Relaxed structures: CuRh2O4

A uniaxial stress strained CuRh2O4 along [110]. Positive strain is tensile. Indices refer to the conventional cell of the ordered crystal (Fd-3m). The atoms and the rest of the lattice relaxed, so that the only stress is the imposed one.

CuRh2O4 (Fd-3m), -1.5% uniaxial strain along [110], spin-polarized, relaxed in PBEsol (Quantum ESPRESSO) (doubtful):
{"group": "Imma", "cell": {"a": 5.906, "b": 6.004, "c": 8.57}, "sites": [["Cu", "4e", 0, 0.25, 0.6265], ["O", "8h", 0, 0.0185, 0.2364], ["O", "8i", 0.2306, 0.25, 0.0132], ["Rh", "4a", 0, 0, 0], ["Rh", "4c", 0.25, 0.25, 0.25]]}

CuRh2O4 (Fd-3m), -0.75% uniaxial strain along [110], spin-polarized, relaxed in PBEsol (Quantum ESPRESSO) (doubtful):
{"group": "Imma", "cell": {"a": 5.95, "b": 5.997, "c": 8.527}, "sites": [["Cu", "4e", 0, 0.25, 0.6258], ["O", "8h", 0, 0.0202, 0.2377], ["O", "8i", 0.2295, 0.25, 0.0122], ["Rh", "4a", 0, 0, 0], ["Rh", "4c", 0.25, 0.25, 0.25]]}

CuRh2O4 (Fd-3m), +0.75% uniaxial strain along [110], spin-polarized, relaxed in PBEsol (Quantum ESPRESSO) (doubtful):
{"group": "Imma", "cell": {"a": 5.997, "b": 6.04, "c": 8.415}, "sites": [["Cu", "4e", 0, 0.25, 0.3741], ["O", "8h", 0, 0.0235, 0.7593], ["O", "8i", 0.2263, 0.25, 0.9909], ["Rh", "4a", 0, 0, 0], ["Rh", "4d", 0.25, 0.25, 0.75]]}

CuRh2O4 (Fd-3m), +1.5% uniaxial strain along [110], spin-polarized, relaxed in PBEsol (Quantum ESPRESSO) (doubtful):
{"group": "Imma", "cell": {"a": 6.005, "b": 6.085, "c": 8.348}, "sites": [["Cu", "4e", 0, 0.25, 0.373], ["O", "8h", 0, 0.0253, 0.7574], ["O", "8i", 0.2243, 0.25, 0.9928], ["Rh", "4a", 0, 0, 0], ["Rh", "4d", 0.25, 0.25, 0.75]]}

CuRh2O4 (Fd-3m), +1.5% uniaxial strain along [110], other dimensions held, spin-polarized, relaxed in PBEsol (Quantum ESPRESSO) (doubtful):
{"group": "Imma", "cell": {"a": 5.995, "b": 6.085, "c": 8.479}, "sites": [["Cu", "4e", 0, 0.25, 0.3732], ["O", "8h", 0, 0.0238, 0.7605], ["O", "8i", 0.2258, 0.25, 0.9898], ["Rh", "4a", 0, 0, 0], ["Rh", "4d", 0.25, 0.25, 0.75]]}
